Crystal record: Ti6CN5 (P2/m)

The starting structure is that of TiN (Fm-3m), with 1/6 of the N replaced by C in one ordered arrangement.

Method
PBEsol: plane-wave DFT (Quantum ESPRESSO), gave the structure
PET-MAD-S 1.6: machine-learned potential, relaxed for itself

Computing times, on virtual CPUs of a shared server
Method | k-points | One run
PBEsol (Quantum ESPRESSO) | 7×11×5 | 4.1 min on 16 CPUs
PET-MAD-S 1.6 | n/a | under 1 s on 1 CPU
One run is the wall time to compute the 12-atom cell from scratch, at fixed geometry with those k-points, plus any analysis of its bands, orbitals and charges, which differs between methods.

The density of states is a broadened average over interpolated bands, and can be 20% or more from the value at the Fermi level itself. The formation energy's elemental references include diamond-cubic C. The k-mesh alone can make changes of about 3% in the density of states, so its trend here is hardly resolved.

Structure
The crystal is monoclinic (P2/m). Its primitive cell in fractional coordinates:
a, b, c = 5.171, 2.981, 7.306 Å; α, β, γ = 90°, 90.05°, 90°
C 0.5 0.5 0.5
N 0.3326 0 0.1655
N 0.8343 0.5 0.1645
N 0 0 0.5
N 0.1657 0.5 0.8355
N 0.6674 0 0.8345
Ti 0 0 0
Ti 0.5 0.5 0
Ti 0.6656 0 0.3336
Ti 0.8312 0.5 0.6661
Ti 0.1688 0.5 0.3339
Ti 0.3344 0 0.6664

Properties
Property | PBEsol | PET-MAD-S 1.6
Formation energy (eV/atom) | −1.820 | −1.857
Volume per atom (Å³) | 9.39 | 9.67
Bulk modulus (GPa) | n/a | 249
Density of states within 0.4 eV of E_F (states/eV per atom) | 0.38 | n/a

It has no band gap in PBEsol, and the states at the Fermi level are mainly Ti d.

Stability
At 0 K, PET-MAD-S 1.6 finds no imaginary vibration in a supercell of 48 atoms.